Computed properties of In2AuCl3 (P-3m1)

In2AuCl3 was derived from Ag2AuBr3 (P-3m1; itself made from AgBr by substitution) by replacing Br by Cl, then replacing Ag by Cu, then replacing Cu by In.

We optimised the atoms and lattice with plane-wave PBEsol in our DFT code, keeping the symmetry. We then ran the hybrid HSE06 (our DFT code) on the result. For comparison we relaxed it with the machine-learned potential PET-MAD-S 1.6.

Computing times, on virtual CPUs of a shared Intel Xeon (Granite Rapids) server
Method | k-points | One run
PBEsol (our DFT code) | 8×8×2 | 17 s on 1 CPU
r2SCAN (VASP) | 8×8×2 | not given
HSE06 (our DFT code) | 4×4×1 | 25 s on 1 CPU
PET-MAD-S 1.6 | n/a | under 1 s on 1 CPU
One run is the wall time to compute the 6-atom cell from scratch, at fixed geometry with those k-points, plus any analysis of its bands, orbitals and charges, which differs between methods.

An atom moved by 0.9 Å as the cell relaxed, so its bonds may not be those that it was built with. The cell's proportions changed by 25% as it relaxed. A machine-learned potential finds that this structure, once disturbed, distorts and gains at least 168 meV per atom. The HSE06 k-mesh misses a band edge, which was reached by a step of 0.27 eV along the PBEsol bands. In PBEsol, the valence edge lies off the points of symmetry and was only roughly located, which at times puts the hole mass 10% or more off.

data_In2AuCl3
_symmetry_space_group_name_H-M 'P-3m1'
_symmetry_Int_Tables_number 164
_cell_length_a 4.214
_cell_length_b 4.214
_cell_length_c 10.243
_cell_angle_alpha 90
_cell_angle_beta 90
_cell_angle_gamma 120
loop_
_atom_site_label
_atom_site_fract_x
_atom_site_fract_y
_atom_site_fract_z
Cl1 0 0 0.5
Cl2 0.6667 0.3333 0.1243
In1 0.3333 0.6667 0.3097
Au1 0 0 0

Band gap (eV): PBEsol gives 0.97, HSE06 gives 1.79
Formation energy (eV/atom): PBEsol gives −0.435, PET-MAD-S 1.6 gives −0.560
Volume per atom (Å³): PBEsol gives 26.26, PET-MAD-S 1.6 gives 27.89
Harmonic-mean electron mass (m_e): PBEsol gives 0.296
Harmonic-mean hole mass (m_e): PBEsol gives 0.55

In PBEsol the gap is indirect; the valence edge is mainly Cl p, In s and Au d.

At 0 K, PBEsol finds it unstable, with imaginary vibration at the zone centre (down to 55i cm⁻¹).